Relaxed structures: TlGaSSe

One point defect at a time was put into TlGaSSe: S vacancy (next to 3 Tl); Se vacancy (next to 3 Tl). The perfect cell has 32 atoms. Its lattice was held, and the atoms relaxed.

A neutral S vacancy (next to 3 Tl) in TlGaSSe (P3m1), 32-atom cell, relaxed in PBE+D3(BJ):
31
Lattice="-7.7244 0 0 3.8622 6.6895 0 0 0 -15.8641" pbc="T T T"
Tl -5.793 1.071 -14.675
Tl -3.857 4.423 -14.686
Tl -0.004 4.423 -14.686
Tl -1.931 1.065 -14.631
Se -5.793 3.309 -13.193
Se -1.931 3.314 -13.183
Se -3.847 6.64 -13.162
Se -0.014 6.64 -13.162
S -1.931 0.994 -10.279
S -5.793 1.062 -10.259
S -3.846 4.402 -10.315
S -0.016 4.402 -10.315
Ga -3.781 2.197 -9.555
Ga -0.081 2.197 -9.555
Ga -1.931 5.443 -9.402
Ga 1.931 5.386 -8.878
Tl -3.991 2.447 -6.877
Tl 0.129 2.447 -6.877
Tl -1.931 5.592 -6.752
Tl 1.931 6.312 -6.007
S -5.793 1.171 -5.454
S -3.824 4.47 -5.347
S -0.037 4.47 -5.347
Se -5.793 3.309 -2.571
Se -1.931 3.282 -2.556
Se -3.875 6.662 -2.558
Se 0.014 6.662 -2.558
Ga -3.863 4.417 -1.453
Ga 0.001 4.417 -1.453
Ga -5.793 1.087 -1.446
Ga -1.931 1.077 -1.389

A neutral Se vacancy (next to 3 Tl) in TlGaSSe (P3m1), 32-atom cell, relaxed in PBE+D3(BJ):
31
Lattice="-7.7244 0 0 3.8622 6.6895 0 0 0 -15.8641" pbc="T T T"
Tl -3.735 4.686 -14.795
Tl -0.154 4.686 -14.795
Tl -1.944 1.108 -14.676
Tl -5.806 1.896 -13.985
Se -1.944 3.381 -13.208
Se -3.841 0.004 -13.081
Se -0.047 0.004 -13.081
S -5.806 1.119 -10.295
S -1.944 1.109 -10.29
S -3.892 4.427 -10.313
S 0.003 4.427 -10.313
Ga -1.944 5.549 -9.404
Ga 1.918 5.561 -9.368
Ga -3.869 2.215 -9.343
Ga -0.019 2.215 -9.343
Tl -3.876 2.203 -6.705
Tl -0.012 2.203 -6.705
Tl -1.944 5.546 -6.748
Tl 1.918 5.556 -6.721
S -5.806 1.072 -5.4
S -1.944 1.089 -5.386
S -3.871 4.442 -5.401
S -0.017 4.442 -5.401
Se -1.944 3.273 -2.512
Se -3.841 6.671 -2.535
Se -0.047 6.671 -2.535
Se -5.806 3.123 -2.447
Ga -3.944 4.422 -1.591
Ga 0.056 4.422 -1.591
Ga -1.944 0.995 -1.457
Ga -5.806 0.877 -0.908
